Relaxed structures: CuGaO2

Biaxial strain was applied to CuGaO2 in the (100) plane. Positive strain is tensile. The atoms and the rest of the lattice relaxed, so that the only stress is the imposed one.

CuGaO2 (Pna21), -0.5% biaxial strain in the (100) plane, relaxed in PBEsol:
{"group": "Pna2_1", "cell": {"a": 5.371, "b": 6.413, "c": 5.396}, "sites": [["Cu", "4a", 0.0457, 0.6729, 0.0482], ["Ga", "4a", 0.0848, 0.1215, 0.9896], ["O", "4a", 0.0612, 0.1049, 0.3316], ["O", "4a", 0.0791, 0.629, 0.4038]]}

CuGaO2 (Pna21), -1% biaxial strain in the (100) plane, relaxed in PBEsol:
{"group": "Pna2_1", "cell": {"a": 5.406, "b": 6.381, "c": 5.369}, "sites": [["Cu", "4a", 0.0458, 0.6721, 0.0475], ["Ga", "4a", 0.0844, 0.1223, 0.9889], ["O", "4a", 0.0639, 0.1047, 0.3324], ["O", "4a", 0.0813, 0.6282, 0.4043]]}

CuGaO2 (Pna21), -1.5% biaxial strain in the (100) plane, relaxed in PBEsol:
{"group": "Pna2_1", "cell": {"a": 5.442, "b": 6.348, "c": 5.342}, "sites": [["Cu", "4a", 0.0462, 0.6715, 0.0471], ["Ga", "4a", 0.0841, 0.1231, 0.9881], ["O", "4a", 0.0662, 0.1045, 0.3332], ["O", "4a", 0.0836, 0.6274, 0.4048]]}

CuGaO2 (Pna21), -1.5% biaxial strain in the (100) plane, other dimensions held, relaxed in PBEsol:
{"group": "Pna2_1", "cell": {"a": 5.337, "b": 6.348, "c": 5.342}, "sites": [["Cu", "4a", 0.0527, 0.6698, 0.0448], ["Ga", "4a", 0.0853, 0.1213, 0.9897], ["O", "4a", 0.0691, 0.1045, 0.3344], ["O", "4a", 0.0781, 0.6275, 0.4043]]}
